Tetragonal LaCo2GeSi from first principles

The starting structure is that of LaCo2Ge2 (I4/mmm), with half of the Ge replaced by Si in one ordered arrangement.

Structure relaxed by PBE in the program VASP. Also run on that structure: SCAN (GPAW). Relaxed separately: the machine-learned potential MACE-MPA-0.

Computing times, on virtual CPUs of a shared server
Method | k-points | One run
PBE (VASP) | 9×9×9 | not given
SCAN (GPAW) | 9×9×9 | 4 min on 4 CPUs
MACE-MPA-0 | n/a | under 1 s on 1 CPU
One run is the wall time to compute the 5-atom cell from scratch, at fixed geometry with those k-points, plus any analysis of its bands, orbitals and charges, which differs between methods.

The density of states is a broadened average over interpolated bands, and can be 20% or more from the value at the Fermi level itself. The properties listed below are for a state with no moment on Co.

Property | PBE | MACE-MPA-0 | SCAN
Formation energy (eV/atom) | −0.660 | −0.672 | n/a
Volume per atom (Å³) | 16.68 | 16.64 | n/a
Bulk modulus (GPa) | n/a | 110 | n/a
Density of states at E_F (states/eV per atom) | 0.84 | n/a | 0.59
Highest phonon at Γ (cm⁻¹) | 368 | 336 | n/a

It has no band gap in PBE, and the states at the Fermi level are mainly Co d.

At 0 K, PBE finds no imaginary vibration at the zone centre.

The crystal is tetragonal (I4mm). Its primitive cell in POSCAR format:
LaCo2GeSi
1.0
-2.8403 0 2.8403
2.8403 0 2.8403
0 5.1694 -2.8403
Si Co Ge La
1 2 1 1
Direct
0.6403 0.6403 0.2806
0.7452 0.2452 0.4904
0.2452 0.7452 0.4904
0.3673 0.3673 0.7345
0.002 0.002 0.004